Relaxed structures: In2Ga5As6Sb

One point defect at a time was put into In2Ga5As6Sb: As vacancy (site 4 of 6); Ga interstitial; H interstitial. The perfect cell has 42 atoms. Its lattice was held, and the atoms relaxed.

In2Ga5As6Sb (Cm), relaxed in PBEsol:
{"group": "Cm", "cell": {"a": 7.162, "b": 4.135, "c": 23.807, "beta": 95.76}, "sites": [["As", "2a", 0.0379, 0.5, 0.6134], ["As", "2a", 0.1084, 0, 0.325], ["As", "2a", 0.2496, 0, 0.7487], ["As", "2a", 0.3202, 0.5, 0.4609], ["As", "2a", 0.3966, 0, 0.1896], ["As", "2a", 0.4615, 0.5, 0.8847], ["Ga", "2a", 0.0722, 0.5, 0.7165], ["Ga", "2a", 0.1429, 0, 0.4287], ["Ga", "2a", 0.284, 0, 0.8522], ["Ga", "2a", 0.431, 0, 0.293], ["Ga", "2a", 0.4959, 0.5, 0.9877], ["In", "2a", 0.2161, 0.5, 0.1481], ["In", "2a", 0.3574, 0.5, 0.5719], ["Sb", "2a", 0.1765, 0.5, 0.0296]]}

A neutral As vacancy (site 4 of 6) in In2Ga5As6Sb (Cm), 42-atom cell, relaxed in PBEsol:
41
Lattice="-6.2026 -3.5811 0 -6.2026 3.5811 0 -2.0677 -1.1938 -23.6865" pbc="T T T"
Sb -8.272 0.007 -22.961
Sb -4.13 -0.005 -22.961
Sb -6.211 -3.586 -22.939
In -6.206 -3.583 -20.074
In -8.271 0.003 -20.113
In -4.132 -0.002 -20.113
As -8.283 -2.378 -19.081
As -4.125 -2.382 -19.08
As -6.201 1.178 -19.081
Ga -8.275 -2.387 -16.594
Ga -4.129 -2.384 -16.593
Ga -6.205 1.189 -16.594
As -10.369 -1.176 -15.793
As -6.203 -1.23 -15.793
As -2.037 -1.176 -15.783
Ga -10.368 -1.174 -13.296
Ga -6.2 -1.23 -13.296
Ga -2.02 -1.166 -13.278
As -8.268 -0.002 -12.634
As -4.136 0.002 -12.634
In -6.21 -3.586 -11.233
In -8.272 -0.002 -9.999
In -4.138 0 -9.999
As -8.039 -2.523 -9.351
As -4.369 -2.522 -9.352
As -6.204 1.462 -9.351
Ga -8.202 -2.426 -6.883
Ga -4.201 -2.426 -6.884
Ga -6.202 1.272 -6.883
As -10.298 -1.216 -6.067
As -2.105 -1.215 -6.066
As -6.202 -1.148 -6.067
Ga -10.323 -1.203 -3.591
Ga -6.203 -1.176 -3.591
Ga -2.083 -1.202 -3.591
As -6.202 -3.581 -2.809
As -8.272 0.001 -2.764
As -4.135 -0.002 -2.764
Ga -6.199 -3.579 -0.339
Ga -8.276 0.002 -0.303
Ga -4.136 -0.006 -0.303

A neutral Ga interstitial in In2Ga5As6Sb (Cm), 42-atom cell, relaxed in PBEsol:
43
Lattice="-6.2026 -3.5811 0 -6.2026 3.5811 0 -2.0677 -1.1938 -23.6865" pbc="T T T"
Sb -6.247 -3.547 -23.019
Sb -4.128 -0.055 -23.019
Sb -8.215 0.032 -23.012
Ga -10.34 -1.195 -21.322
In -6.385 -3.487 -20.126
In -4.144 -0.205 -20.126
In -8.105 0.095 -20.116
As -8.401 -2.323 -19.104
As -10.347 1.048 -19.104
As -6.084 1.262 -19.103
Ga -8.282 -2.388 -16.636
Ga -10.344 1.183 -16.636
Ga -6.203 1.194 -16.636
As -10.343 -1.197 -15.909
As -6.208 -1.197 -15.944
As -2.073 -1.197 -15.944
Ga -10.342 -1.196 -13.459
Ga -6.207 -1.197 -13.48
Ga -2.072 -1.196 -13.48
As -6.208 -3.582 -12.751
As -8.272 -0.001 -12.752
As -4.139 -0.004 -12.751
In -6.206 -3.58 -10.131
In -8.268 0.001 -10.133
In -4.136 -0.004 -10.131
As -8.273 -2.386 -9.167
As -10.338 1.191 -9.167
As -6.202 1.194 -9.166
Ga -8.264 -2.383 -6.736
Ga -4.128 -2.384 -6.736
Ga -6.195 1.198 -6.734
As -10.33 -1.189 -6.006
As -6.196 -1.19 -6.007
As -2.061 -1.19 -6.007
Ga -10.337 -1.193 -3.571
Ga -6.19 -1.193 -3.57
Ga -2.061 -1.183 -3.57
As -6.196 -3.578 -2.826
As -8.264 0.004 -2.841
As -4.129 0.004 -2.826
Ga -12.399 0 -0.405
Ga -8.264 0.004 -0.414
Ga -4.132 0.005 -0.405

A neutral H interstitial in In2Ga5As6Sb (Cm), 42-atom cell, spin-polarized, relaxed in PBEsol:
43
Lattice="-6.2026 -3.5811 0 -6.2026 3.5811 0 -2.0677 -1.1938 -23.6865" pbc="T T T"
Sb -4.139 0 -23.518
Sb -6.206 -3.582 -23.011
Sb -8.274 0 -23.01
H -4.13 0.003 -21.706
In -12.404 -0.001 -20.196
In -8.269 -0.001 -20.196
In -4.134 -0.002 -19.776
As -8.203 -2.351 -19.132
As -10.337 1.115 -19.131
As -6.269 1.231 -19.132
Ga -8.24 -2.372 -16.675
Ga -10.332 1.168 -16.674
Ga -6.221 1.209 -16.674
As -10.333 -1.213 -15.964
As -6.18 -1.182 -15.963
As -2.081 -1.182 -15.964
Ga -10.336 -1.203 -13.508
Ga -6.195 -1.191 -13.507
Ga -2.073 -1.19 -13.508
As -12.403 -0.002 -12.786
As -8.27 0 -12.785
As -4.136 -0.002 -12.763
In -12.4 -0.002 -10.166
In -8.269 0.006 -10.165
In -4.139 -0.002 -10.148
As -8.266 -2.385 -9.211
As -10.338 1.191 -9.188
As -6.206 1.196 -9.188
Ga -8.27 -2.387 -6.785
Ga -10.339 1.192 -6.755
Ga -6.205 1.195 -6.755
As -10.331 -1.2 -6.033
As -6.213 -1.199 -6.032
As -2.071 -1.183 -6.033
Ga -10.329 -1.201 -3.593
Ga -6.216 -1.2 -3.592
Ga -2.071 -1.181 -3.593
As -12.388 -0.013 -2.849
As -8.274 0.024 -2.849
As -4.16 -0.013 -2.848
Ga -12.312 -0.056 -0.427
Ga -4.235 -0.056 -0.425
Ga -8.273 0.112 -0.426
